Relaxed structures: Ta5NbC6

The amount of Mo in Ta5NbC6 was varied, by putting it in place of one Ta atom (site 3 of 3) in cells of 24 and 12 atoms. In each cell the atoms and the lattice relaxed.

Ta5NbC6 (Pmmm), relaxed in PBE (VASP):
{"group": "Pmmm", "cell": {"a": 3.162, "b": 4.483, "c": 9.509}, "sites": [["C", "1d", 0.5, 0, 0.5], ["C", "1e", 0, 0.5, 0], ["C", "2r", 0, 0.5, 0.3329], ["C", "2s", 0.5, 0, 0.1684], ["Nb", "1a", 0, 0, 0], ["Ta", "1h", 0.5, 0.5, 0.5], ["Ta", "2q", 0, 0, 0.3336], ["Ta", "2t", 0.5, 0.5, 0.1656]]}

Mo substituting for Ta (site 3 of 3) in Ta5NbC6 (Pmmm), 10% Mo, relaxed in PBE (VASP):
{"group": "Fmmm", "cell": {"a": 6.325, "b": 8.942, "c": 18.971}, "sites": [["C", "8d", 0.25, 0, 0.25], ["C", "8h", 0, 0.2481, 0.5], ["C", "16m", 0, 0.2496, 0.1651], ["C", "16n", 0.2484, 0, 0.4161], ["Mo", "4a", 0, 0, 0], ["Nb", "8f", 0.25, 0.25, 0.25], ["Ta", "4b", 0, 0, 0.5], ["Ta", "8i", 0, 0, 0.1655], ["Ta", "8i", 0, 0, 0.3308], ["Ta", "16j", 0.25, 0.25, 0.0821]]}

Mo substituting for Ta (site 3 of 3) in Ta5NbC6 (Pmmm), 20% Mo, relaxed in PBE (VASP):
12
Lattice="3.1575 0 0 0 4.4596 0 0 0 9.4669" pbc="T T T"
Nb 0 0 0
C 0 2.23 0
C 1.579 0 1.614
Ta 1.579 2.23 1.565
C 0 2.23 3.149
Ta 0 0 3.185
C 1.579 0 4.733
Mo 1.579 2.23 4.733
Ta 0 0 6.282
C 0 2.23 6.318
C 1.579 0 7.853
Ta 1.579 2.23 7.901
